FePtNiCu (I-4m2)

FePtNiCu was derived from FePtPdCu (I-4m2) by replacing Pd by Ni.

Method
PBEsol: plane-wave DFT (VASP), gave the structure
MACE-MPA-0: machine-learned potential, relaxed for itself

Computing times, on virtual CPUs of a shared Intel Xeon server
Method | k-points | One run
PBEsol (VASP) | 13×13×13 | not given
MACE-MPA-0 | n/a | under 1 s on 1 CPU
PBEsol+DMFT (w2dynamics) | 16×16×16 | 9.8 min on 8 CPUs
One run is the wall time to compute the 4-atom cell from scratch, at fixed geometry with those k-points, plus any analysis of its bands, orbitals and charges, which differs between methods. DMFT's k-points and times are for primitive cells, which can have fewer atoms, and one run covers its bands and all the iterations of its loop.

In a related crystal, the magnetocrystalline anisotropy (positive for an easy axis) still moved with levels on about a quarter more k-points along each axis than its usual fine mesh. The anisotropy is the energy with the spins across an axis, as a mean over such directions, less that with them along it. Here that axis is the crystal's main axis of symmetry. It is the spin-orbit part alone, with no dipolar or shape energy, for a perfectly ordered crystal at 0 K, from the magnetic force theorem on a finer k-mesh than the one listed (in the first method, 24×24×24). In tests on 17 metals, PBEsol gave the measured sign for 16, but came within a factor of two for only 10. Bulk FePtNiCu was computed with parallel spins. At its relaxed geometry under PBEsol, one antiparallel start ends about 65 meV per magnetic atom higher, and no other order was tried.

Properties
Property | PBEsol | MACE-MPA-0
Formation energy (eV/atom) | −0.127 | −0.154
Spin moment per atom (μB) | 0.97 | n/a
Volume per atom (Å³) | 12.17 | 12.78
Magnetocrystalline anisotropy (positive for an easy axis), in meV/atom | 0.070 | n/a

It has no band gap in PBEsol, and the states at the Fermi level are mainly Fe d and Ni d. VdW-DF2 in the program VASP disagrees on the volume per atom, giving 13.87 Å³. Dynamical mean-field theory (PBEsol+DMFT in w2dynamics; U = 6.6 eV and J = 0.82 eV on Fe d; U = 8.5 eV and J = 0.93 eV on Ni d) describes the paramagnet at 600 K. Such results depend on U and J. The paramagnet is a bad metal, in which d electrons of Fe scatter too strongly to form quasiparticles, so it has no mass enhancement. It has unscreened d moments of up to 2.6 μB.

Stability
At 0 K, MACE-MPA-0 finds no imaginary vibration in a supercell of 32 atoms.

Structure
The crystal is tetragonal (I-4m2). Its primitive cell in POSCAR format:
FePtNiCu
1.0
-1.8501 1.8501 3.5557
1.8501 -1.8501 3.5557
1.8501 1.8501 -3.5557
Fe Cu Ni Pt
1 1 1 1
Direct
0 0 0
0.5 0.5 0
0.25 0.75 0.5
0.75 0.25 0.5